Relaxed structures: C14H12N2O4

In C14H12N2O4, every O atom was replaced by S, Se or Te. Each began in the structure of C14H12N2O4, and the atoms and the lattice relaxed within its symmetry.

C14H12N2Se4 (P-1), relaxed in r2SCAN+D3(BJ):
{"group": "P-1", "cell": {"a": 3.176, "b": 9.329, "c": 12.597, "alpha": 69.43, "beta": 87.04, "gamma": 86.74}, "sites": [["C", "2i", 0.0001, 0.7879, 0.5245], ["C", "2i", 0.0165, 0.9268, 0.5453], ["C", "2i", 0.039, 0.6501, 0.6106], ["C", "2i", 0.0634, 0.9137, 0.6596], ["C", "2i", 0.1024, 0.7729, 0.743], ["C", "2i", 0.4681, 0.1936, 0.8837], ["C", "2i", 0.4962, 0.9636, 0.0587], ["H", "2i", 0.0301, 0.5405, 0.5998], ["H", "2i", 0.0436, 0.2124, 0.5598], ["H", "2i", 0.0769, 0.0133, 0.6842], ["H", "2i", 0.1405, 0.5395, 0.7813], ["H", "2i", 0.1449, 0.757, 0.8312], ["H", "2i", 0.4582, 0.0357, 0.1103], ["N", "2i", 0.0903, 0.6437, 0.718], ["Se", "2i", 0.4104, 0.3382, 0.9564], ["Se", "2i", 0.4914, 0.2654, 0.7253]]}

C14H12N2Se4 (P-1), relaxed in rVV10:
{"group": "P-1", "cell": {"a": 3.224, "b": 9.398, "c": 12.631, "alpha": 69.53, "beta": 87.52, "gamma": 87.3}, "sites": [["C", "2i", 0.0062, 0.7879, 0.5249], ["C", "2i", 0.0169, 0.9273, 0.5455], ["C", "2i", 0.0467, 0.6507, 0.6114], ["C", "2i", 0.059, 0.915, 0.6603], ["C", "2i", 0.0999, 0.7751, 0.7443], ["C", "2i", 0.4703, 0.1933, 0.8837], ["C", "2i", 0.4969, 0.9633, 0.0588], ["H", "2i", 0.0339, 0.213, 0.5599], ["H", "2i", 0.0427, 0.541, 0.6006], ["H", "2i", 0.0669, 0.015, 0.6848], ["H", "2i", 0.1392, 0.76, 0.8329], ["H", "2i", 0.1465, 0.5415, 0.7833], ["H", "2i", 0.4621, 0.0353, 0.1108], ["N", "2i", 0.0942, 0.6452, 0.7194], ["Se", "2i", 0.417, 0.3388, 0.9575], ["Se", "2i", 0.4915, 0.2657, 0.7235]]}
